Computed properties of Ti2Fe2Ni2GaAl (P-4m2)

This crystal was modelled from Ti2Co2Ni2GaAl (P-4m2) by replacing Co by Fe.

We optimised the atoms and lattice with plane-wave PBEsol in VASP, keeping the symmetry. We then ran r2SCAN (GPAW) and MS0 (VASP) on the result. For comparison we relaxed it with the machine-learned potential SevenNet-0.

Computing times, on virtual CPUs of a shared Intel Xeon server
Method | k-points | One run
PBEsol (VASP) | 10×10×7 | not given
r2SCAN (GPAW) | 10×10×7 | 8.5 min on 8 CPUs
MS0 (VASP) | 10×10×7 | not given
SevenNet-0 | n/a | under 1 s on 1 CPU
PBEsol+DMFT (w2dynamics) | 8×8×6 | not given
One run is the wall time to compute the 8-atom cell from scratch, at fixed geometry with those k-points, plus any analysis of its bands, orbitals and charges, which differs between methods. DMFT's k-points and times are for primitive cells, which can have fewer atoms, and one run covers its bands and all the iterations of its loop.

MS0 is the first meta-GGA “made simple”. The density of states is a broadened average over interpolated bands, and can be 20% or more from the value at the Fermi level itself. The spins were started parallel, and another order may lie lower.

Property | Method and value
Formation energy (eV/atom) | PBEsol gives −0.521, SevenNet-0 gives −0.570
Spin moment per atom (μB) | PBEsol gives 0.14, r2SCAN gives 0.25, MS0 gives 0.25
Volume per atom (Å³) | PBEsol gives 12.08, SevenNet-0 gives 12.56
Bulk modulus (GPa) | SevenNet-0 gives 183
Density of states within 0.4 eV of E_F (states/eV per atom) | PBEsol gives 0.73, r2SCAN gives 0.44, MS0 gives 0.39

It has no band gap in PBEsol, and the states at the Fermi level are mainly Fe d and Ni d. Dynamical mean-field theory (PBEsol+DMFT in w2dynamics; U = 6.6 eV and J = 0.82 eV on Fe d; U = 8.5 eV and J = 0.93 eV on Ni d; U = 3.7 eV and J = 0.57 eV on Ti d) describes the paramagnet at 600 K. Such results depend on U and J. The paramagnet is a Fermi liquid. It has a mass enhancement of 1.6 and no large unscreened d moment.

At 0 K, SevenNet-0 finds no imaginary vibration in a supercell of 64 atoms.

The crystal is tetragonal (P-4m2). Its primitive cell in POSCAR format:
Ti2Fe2Ni2GaAl
1.0
4.0834 0 0
0 4.0834 0
0 0 5.7978
Al Ti Fe Ni Ga
1 2 2 2 1
Direct
0 0 0.5
0 0 0
0.5 0.5 0.5
0 0.5 0.2511
0.5 0 0.7489
0 0.5 0.7487
0.5 0 0.2513
0.5 0.5 0